Sn2Pb4STe5 (Cm)

This crystal was built from Sn2Ge4STe5 (Cm; itself made from GeTe by substitution) by replacing Ge by Pb.

Method
PBEsol: plane-wave DFT (VASP), gave the structure
HSE06@PBE: hybrid DFT (GPAW), at the PBEsol geometry
PET-MAD-S 1.6: machine-learned potential, relaxed for itself
r2SCAN: meta-GGA DFT (VASP), at the PBEsol geometry

Computing times, on virtual CPUs of a shared Intel Xeon server
Method | k-points | One run
PBEsol (VASP) | 8×4×8 | not given
r2SCAN (VASP) | 8×4×8 | not given
HSE06@PBE (GPAW) | 4×2×4 | 11 min on 8 CPUs
PET-MAD-S 1.6 | n/a | under 1 s on 1 CPU
One run is the wall time to compute the 12-atom cell from scratch, at fixed geometry with those k-points, plus any analysis of its bands, orbitals and charges, which differs between methods.

Spin-orbit coupling is left out of the properties listed below, though the crystal holds Pb and Te. The formation energy's elemental references include the S8 molecule.

Structure
The crystal is monoclinic (Cm). Its primitive cell in extended XYZ format, in Å:
12
Lattice="0 4.4602 0 -1.8312 0 8.7792 9.7117 -2.2301 -0.2698" pbc="T T T"
S 8.252 0 6.148
Pb 8.737 2.23 4.331
Pb 2.584 2.23 2.752
Pb 1.474 2.23 7.08
Pb 6.106 0 1.158
Sn 7.784 2.23 8.38
Sn 5.41 0 5.611
Te 2.281 0 4.928
Te 2.966 0 0.485
Te 4.71 2.23 7.662
Te 5.727 2.23 3.386
Te 9.214 0 1.716

Stability
At 0 K, PET-MAD-S 1.6 finds no imaginary vibration in a supercell of 24 atoms.

Properties
Band gap (eV): PBEsol gives 0.28, HSE06@PBE gives 0.55, r2SCAN gives 0.51
Formation energy (eV/atom): PBEsol gives −0.349, PET-MAD-S 1.6 gives −0.452
Volume per atom (Å³): PBEsol gives 31.51, PET-MAD-S 1.6 gives 33.77
Bulk modulus (GPa): PET-MAD-S 1.6 gives 28

The PBEsol gap is so narrow that the bands may be crossed or inverted.